Relaxed structures: Li2CuAlAs2

In Li2CuAlAs2 at 10 GPa, every Al atom was replaced by Ga, In or Tl. Each began in the structure of Li2CuAlAs2, and the atoms and the lattice relaxed at 10 GPa within its symmetry.

Li2CuInAs2 (R3m), at 10 GPa, relaxed in PBEsol (VASP):
{"group": "R3m", "cell": {"a": 4.052, "c": 20.25}, "sites": [["As", "3a", 0, 0, 0.0049], ["As", "3a", 0, 0, 0.489], ["Cu", "3a", 0, 0, 0.3686], ["In", "3a", 0, 0, 0.8806], ["Li", "3a", 0, 0, 0.1185], ["Li", "3a", 0, 0, 0.6385]]}

Li2CuTlAs2 (R3m), at 10 GPa, relaxed in PBEsol (VASP):
{"group": "R3m", "cell": {"a": 4.079, "c": 20.488}, "sites": [["As", "3a", 0, 0, 0.0074], ["As", "3a", 0, 0, 0.485], ["Cu", "3a", 0, 0, 0.3676], ["Li", "3a", 0, 0, 0.1218], ["Li", "3a", 0, 0, 0.6373], ["Tl", "3a", 0, 0, 0.8808]]}
